Relaxed structures: CaBeSbH

Superlattices of CaBeSbH and CaMgSbH were built with (0001) interfaces. Each has n planes of Be and then n of Mg, and n was varied. Indices refer to the conventional cell of the ordered crystal (P3m1). Each stands free: its atoms and lattice relaxed, so the two kinds of layer share one in-plane lattice. The two pure crystals are given unstrained, in the same structure.

CaBeSbH (P3m1), relaxed in TM (VASP):
{"group": "P3m1", "cell": {"a": 4.09, "c": 4.63}, "sites": [["Be", "1b", "1/3", "2/3", 0.4085], ["Ca", "1a", 0, 0, 0.0293], ["H", "1b", "1/3", "2/3", 0.0955], ["Sb", "1c", "2/3", "1/3", 0.5535]]}

Ca2MgBeSb2H2 (P3m1), 1 + 1 superlattice, relaxed in PBEsol (GPAW):
{"group": "P3m1", "cell": {"a": 4.299, "c": 9.561}, "sites": [["Be", "1a", 0, 0, 0.7067], ["Ca", "1b", "1/3", "2/3", 0.5197], ["Ca", "1b", "1/3", "2/3", 0.9871], ["H", "1a", 0, 0, 0.0209], ["H", "1a", 0, 0, 0.5541], ["Mg", "1a", 0, 0, 0.2176], ["Sb", "1c", "2/3", "1/3", 0.31], ["Sb", "1c", "2/3", "1/3", 0.7706]]}

Ca2MgBeSb2H2 (P3m1), 1 + 1 superlattice, relaxed in r2SCAN (VASP):
{"group": "P3m1", "cell": {"a": 4.336, "c": 9.807}, "sites": [["Be", "1a", 0, 0, 0.7041], ["Ca", "1b", "1/3", "2/3", 0.5166], ["Ca", "1b", "1/3", "2/3", 0.9844], ["H", "1a", 0, 0, 0.0279], ["H", "1a", 0, 0, 0.5579], ["Mg", "1a", 0, 0, 0.2186], ["Sb", "1c", "2/3", "1/3", 0.3076], ["Sb", "1c", "2/3", "1/3", 0.7696]]}

Ca2MgBeSb2H2 (P3m1), 2 + 2 superlattice, relaxed in HSE06 (VASP):
{"group": "P3m1", "cell": {"a": 4.328, "c": 19.566}, "sites": [["Be", "1a", 0, 0, 0.6098], ["Be", "1a", 0, 0, 0.8447], ["Ca", "1b", "1/3", "2/3", 0.2505], ["Ca", "1b", "1/3", "2/3", 0.5161], ["Ca", "1b", "1/3", "2/3", 0.7508], ["Ca", "1b", "1/3", "2/3", 0.9853], ["H", "1a", 0, 0, 0.0059], ["H", "1a", 0, 0, 0.2708], ["H", "1a", 0, 0, 0.5362], ["H", "1a", 0, 0, 0.7712], ["Mg", "1a", 0, 0, 0.102], ["Mg", "1a", 0, 0, 0.3668], ["Sb", "1c", "2/3", "1/3", 0.1462], ["Sb", "1c", "2/3", "1/3", 0.4113], ["Sb", "1c", "2/3", "1/3", 0.642], ["Sb", "1c", "2/3", "1/3", 0.8771]]}

Ca2MgBeSb2H2 (P3m1), 2 + 2 superlattice, relaxed in PBEsol (GPAW):
{"group": "P3m1", "cell": {"a": 4.299, "c": 19.119}, "sites": [["Be", "1a", 0, 0, 0.6109], ["Be", "1a", 0, 0, 0.8457], ["Ca", "1b", "1/3", "2/3", 0.2516], ["Ca", "1b", "1/3", "2/3", 0.5173], ["Ca", "1b", "1/3", "2/3", 0.752], ["Ca", "1b", "1/3", "2/3", 0.9863], ["H", "1a", 0, 0, 0.0031], ["H", "1a", 0, 0, 0.2679], ["H", "1a", 0, 0, 0.5345], ["H", "1a", 0, 0, 0.7694], ["Mg", "1a", 0, 0, 0.1015], ["Mg", "1a", 0, 0, 0.3663], ["Sb", "1c", "2/3", "1/3", 0.1473], ["Sb", "1c", "2/3", "1/3", 0.4124], ["Sb", "1c", "2/3", "1/3", 0.6427], ["Sb", "1c", "2/3", "1/3", 0.8778]]}

Ca2MgBeSb2H2 (P3m1), 2 + 2 superlattice, relaxed in r2SCAN (VASP):
{"group": "P3m1", "cell": {"a": 4.337, "c": 19.603}, "sites": [["Be", "1a", 0, 0, 0.6095], ["Be", "1a", 0, 0, 0.8445], ["Ca", "1b", "1/3", "2/3", 0.2501], ["Ca", "1b", "1/3", "2/3", 0.5157], ["Ca", "1b", "1/3", "2/3", 0.7506], ["Ca", "1b", "1/3", "2/3", 0.9851], ["H", "1a", 0, 0, 0.0067], ["H", "1a", 0, 0, 0.2712], ["H", "1a", 0, 0, 0.5363], ["H", "1a", 0, 0, 0.7714], ["Mg", "1a", 0, 0, 0.102], ["Mg", "1a", 0, 0, 0.3666], ["Sb", "1c", "2/3", "1/3", 0.1462], ["Sb", "1c", "2/3", "1/3", 0.411], ["Sb", "1c", "2/3", "1/3", 0.6422], ["Sb", "1c", "2/3", "1/3", 0.8775]]}

Ca2MgBeSb2H2 (P3m1), 3 + 3 superlattice, relaxed in HSE06 (VASP):
{"group": "P3m1", "cell": {"a": 4.328, "c": 29.342}, "sites": [["Be", "1a", 0, 0, 0.5781], ["Be", "1a", 0, 0, 0.7348], ["Be", "1a", 0, 0, 0.8915], ["Ca", "1b", "1/3", "2/3", 0.1621], ["Ca", "1b", "1/3", "2/3", 0.3386], ["Ca", "1b", "1/3", "2/3", 0.5156], ["Ca", "1b", "1/3", "2/3", 0.6722], ["Ca", "1b", "1/3", "2/3", 0.829], ["Ca", "1b", "1/3", "2/3", 0.9853], ["H", "1a", 0, 0, 0.1756], ["H", "1a", 0, 0, 0.3521], ["H", "1a", 0, 0, 0.5291], ["H", "1a", 0, 0, 0.6857], ["H", "1a", 0, 0, 0.8425], ["H", "1a", 0, 0, 0.9991], ["Mg", "1a", 0, 0, 0.0631], ["Mg", "1a", 0, 0, 0.2396], ["Mg", "1a", 0, 0, 0.4161], ["Sb", "1c", "2/3", "1/3", 0.0926], ["Sb", "1c", "2/3", "1/3", 0.2691], ["Sb", "1c", "2/3", "1/3", 0.4457], ["Sb", "1c", "2/3", "1/3", 0.5996], ["Sb", "1c", "2/3", "1/3", 0.7563], ["Sb", "1c", "2/3", "1/3", 0.9132]]}

Ca2MgBeSb2H2 (P3m1), 3 + 3 superlattice, relaxed in PBEsol (GPAW):
{"group": "P3m1", "cell": {"a": 4.301, "c": 28.634}, "sites": [["Be", "1a", 0, 0, 0.5789], ["Be", "1a", 0, 0, 0.7355], ["Be", "1a", 0, 0, 0.8922], ["Ca", "1b", "1/3", "2/3", 0.1629], ["Ca", "1b", "1/3", "2/3", 0.3394], ["Ca", "1b", "1/3", "2/3", 0.5165], ["Ca", "1b", "1/3", "2/3", 0.6729], ["Ca", "1b", "1/3", "2/3", 0.8297], ["Ca", "1b", "1/3", "2/3", 0.986], ["H", "1a", 0, 0, 0.1737], ["H", "1a", 0, 0, 0.3502], ["H", "1a", 0, 0, 0.5279], ["H", "1a", 0, 0, 0.6845], ["H", "1a", 0, 0, 0.8413], ["H", "1a", 0, 0, 0.9971], ["Mg", "1a", 0, 0, 0.0628], ["Mg", "1a", 0, 0, 0.2394], ["Mg", "1a", 0, 0, 0.4159], ["Sb", "1c", "2/3", "1/3", 0.0933], ["Sb", "1c", "2/3", "1/3", 0.2699], ["Sb", "1c", "2/3", "1/3", 0.4465], ["Sb", "1c", "2/3", "1/3", 0.6], ["Sb", "1c", "2/3", "1/3", 0.7567], ["Sb", "1c", "2/3", "1/3", 0.9135]]}

Ca2MgBeSb2H2 (P3m1), 3 + 3 superlattice, relaxed in r2SCAN (VASP):
{"group": "P3m1", "cell": {"a": 4.338, "c": 29.38}, "sites": [["Be", "1a", 0, 0, 0.5779], ["Be", "1a", 0, 0, 0.7347], ["Be", "1a", 0, 0, 0.8914], ["Ca", "1b", "1/3", "2/3", 0.1619], ["Ca", "1b", "1/3", "2/3", 0.3384], ["Ca", "1b", "1/3", "2/3", 0.5154], ["Ca", "1b", "1/3", "2/3", 0.672], ["Ca", "1b", "1/3", "2/3", 0.8288], ["Ca", "1b", "1/3", "2/3", 0.9851], ["H", "1a", 0, 0, 0.176], ["H", "1a", 0, 0, 0.3525], ["H", "1a", 0, 0, 0.5291], ["H", "1a", 0, 0, 0.6859], ["H", "1a", 0, 0, 0.8427], ["H", "1a", 0, 0, 0.9994], ["Mg", "1a", 0, 0, 0.063], ["Mg", "1a", 0, 0, 0.2397], ["Mg", "1a", 0, 0, 0.4162], ["Sb", "1c", "2/3", "1/3", 0.0925], ["Sb", "1c", "2/3", "1/3", 0.2691], ["Sb", "1c", "2/3", "1/3", 0.4457], ["Sb", "1c", "2/3", "1/3", 0.5997], ["Sb", "1c", "2/3", "1/3", 0.7565], ["Sb", "1c", "2/3", "1/3", 0.9133]]}

CaMgSbH (P-6m2), unstable to distortion according to a learned potential, relaxed in PBEsol (GPAW):
{"group": "P-6m2", "cell": {"a": 4.648, "c": 4.298}, "sites": [["Ca", "1e", "2/3", "1/3", 0], ["H", "1a", 0, 0, 0], ["Mg", "1b", 0, 0, 0.5], ["Sb", "1d", "1/3", "2/3", 0.5]]}

CaMgSbH (P-6m2), unstable to distortion according to a learned potential, relaxed in r2SCAN (VASP):
{"group": "P-6m2", "cell": {"a": 4.672, "c": 4.394}, "sites": [["Ca", "1e", "2/3", "1/3", 0], ["H", "1a", 0, 0, 0], ["Mg", "1b", 0, 0, 0.5], ["Sb", "1d", "1/3", "2/3", 0.5]]}

CaMgSbH (P-6m2), unstable to distortion according to a learned potential, relaxed in TM (VASP):
{"group": "P-6m2", "cell": {"a": 4.657, "c": 4.285}, "sites": [["Ca", "1e", "2/3", "1/3", 0], ["H", "1a", 0, 0, 0], ["Mg", "1b", 0, 0, 0.5], ["Sb", "1d", "1/3", "2/3", 0.5]]}
